Relaxed structures: YTi2Rh2

One point defect at a time was put into YTi2Rh2: Y vacancy; Ti-on-Rh antisite. The perfect cell has 25 atoms. Its lattice was held, and the atoms relaxed.

YTi2Rh2 (I4/mmm), relaxed in r2SCAN+SOC:
{"group": "I4/mmm", "cell": {"a": 4.228, "c": 10.622}, "sites": [["Rh", "4e", 0, 0, 0.378], ["Ti", "4d", 0, 0.5, 0.25], ["Y", "2a", 0, 0, 0]]}

A neutral Y vacancy in YTi2Rh2 (I4/mmm), 25-atom cell, relaxed in r2SCAN:
{"group": "I4/m", "cell": {"a": 9.46, "c": 10.608}, "sites": [["Rh", "4e", 0, 0, 0.3729], ["Rh", "16i", 0.1049, 0.3065, 0.1205], ["Ti", "4d", 0, 0.5, 0.25], ["Ti", "16i", 0.101, 0.7987, 0.2421], ["Y", "8h", 0.0906, 0.2916, 0.5]]}

A neutral Y vacancy in YTi2Rh2 (I4/mmm), 25-atom cell, relaxed in PBEsol:
{"group": "I4/m", "cell": {"a": 9.385, "c": 10.518}, "sites": [["Rh", "4e", 0, 0, 0.3739], ["Rh", "16i", 0.1048, 0.3064, 0.1205], ["Ti", "4d", 0, 0.5, 0.25], ["Ti", "16i", 0.1005, 0.7989, 0.2422], ["Y", "8h", 0.092, 0.2921, 0.5]]}

A neutral Y vacancy in YTi2Rh2 (I4/mmm), 25-atom cell, relaxed in r2SCAN+SOC:
{"group": "I4/m", "cell": {"a": 9.455, "c": 10.622}, "sites": [["Rh", "4e", 0, 0, 0.3731], ["Rh", "16i", 0.1048, 0.3065, 0.1205], ["Ti", "4d", 0, 0.5, 0.25], ["Ti", "16i", 0.1009, 0.7988, 0.2422], ["Y", "8h", 0.0909, 0.2918, 0.5]]}

A neutral Ti-on-Rh antisite in YTi2Rh2 (I4/mmm), 25-atom cell, relaxed in r2SCAN:
{"group": "I4", "cell": {"a": 9.46, "c": 10.608}, "sites": [["Rh", "2a", 0, 0, 0.0367], ["Rh", "8c", 0.1013, 0.3001, 0.5182], ["Rh", "8c", 0.1017, 0.3036, 0.2756], ["Ti", "2a", 0, 0, 0.8115], ["Ti", "4b", 0, 0.5, 0.1456], ["Ti", "8c", 0.096, 0.8027, 0.6482], ["Ti", "8c", 0.1032, 0.796, 0.1503], ["Y", "2a", 0, 0, 0.396], ["Y", "8c", 0.1017, 0.3028, 0.8989]]}

A neutral Ti-on-Rh antisite in YTi2Rh2 (I4/mmm), 25-atom cell, relaxed in PBEsol:
{"group": "I4", "cell": {"a": 9.385, "c": 10.518}, "sites": [["Rh", "2a", 0, 0, 0.0342], ["Rh", "8c", 0.1013, 0.3002, 0.5185], ["Rh", "8c", 0.1018, 0.3031, 0.2759], ["Ti", "2a", 0, 0, 0.8085], ["Ti", "4b", 0, 0.5, 0.1459], ["Ti", "8c", 0.0965, 0.8025, 0.6479], ["Ti", "8c", 0.1028, 0.7961, 0.1508], ["Y", "2a", 0, 0, 0.3962], ["Y", "8c", 0.1017, 0.303, 0.8993]]}

A neutral Ti-on-Rh antisite in YTi2Rh2 (I4/mmm), 25-atom cell, relaxed in r2SCAN+SOC:
{"group": "I4", "cell": {"a": 9.455, "c": 10.622}, "sites": [["Rh", "2a", 0, 0, 0.0363], ["Rh", "8c", 0.1013, 0.3002, 0.5181], ["Rh", "8c", 0.1017, 0.3036, 0.2758], ["Ti", "2a", 0, 0, 0.8113], ["Ti", "4b", 0, 0.5, 0.1456], ["Ti", "8c", 0.0959, 0.8027, 0.6482], ["Ti", "8c", 0.1032, 0.7961, 0.1503], ["Y", "2a", 0, 0, 0.396], ["Y", "8c", 0.1018, 0.303, 0.8989]]}
